Orthorhombic La3ZnCd from first principles

This crystal was built from La3Zn2 (I4/mmm) by replacing 50% of the Zn by Cd in an ordered pattern.

The geometry is from r2SCAN (our DFT code, 500 eV cutoff) under symmetry constraints. Values from the hybrid HSE06 (our DFT code) and PBEsol (our DFT code) follow a separate relaxation.

Computing times, on virtual CPUs of a shared AMD EPYC server
Method | k-points | One run
r2SCAN (our DFT code) | 7×7×7 | 3.1 min on 1 CPU
PBEsol (our DFT code) | 7×7×7 | 1.9 min on 1 CPU
r2SCAN+SOC (our DFT code) | 7×7×7 | 2.3 min on 4 CPUs
HSE06 (our DFT code) | 7×7×7 | 66 s on 16 CPUs
HISS (our DFT code) | 7×7×7 | 54 s on 16 CPUs
One run is the wall time to compute the 10-atom cell from scratch, at fixed geometry with those k-points, plus any analysis of its bands, orbitals and charges, which differs between methods.

HSE06 tends to make a metal's bands too wide and its moments too large, so a GGA is often nearer to measurement. The density of states is a broadened average over interpolated bands, and can be 20% or more from the value at the Fermi level itself.

Property | r2SCAN | HSE06 | PBEsol
Formation energy (eV/atom) | −0.261 | −0.277 | −0.215
Volume per atom (Å³) | 30.22 | 31.20 | 27.99
Bulk modulus (GPa) | n/a | 36 | 35
Density of states within 0.4 eV of E_F (states/eV per atom) | 1.07 | 0.89 | 1.04
Shear modulus (GPa) | n/a | 22 | 20

It has no band gap in r2SCAN, and the states at the Fermi level are mainly La d. It has none in HSE06 or HISS either. WC in the program GPAW has no result, as it didn't converge within the allowed steps. The machine-learned potential PET-OMAD-S has no result, as it relaxes the crystal to another structure.

At 0 K, r2SCAN finds no imaginary vibration at the zone centre. Its r2SCAN energy of mixing from La3Zn2 and La3Cd2 in the I4/mmm structure is +18 meV/atom.

The crystal is orthorhombic (Cmcm). Its primitive cell in POSCAR format:
La3ZnCd
1.0
3.8939 3.8939 0
3.897 -3.897 0
-1.947 -1.947 -9.9578
Cd Zn La
2 2 6
Direct
0.5953 0 0.1905
0.9047 0.5 0.8095
0.0975 0.5 0.195
0.4025 0 0.805
0.0007 0 0.0014
0.4993 0.5 0.9986
0.8158 0 0.6315
0.3135 0.5 0.6269
0.6842 0.5 0.3685
0.1865 0 0.3731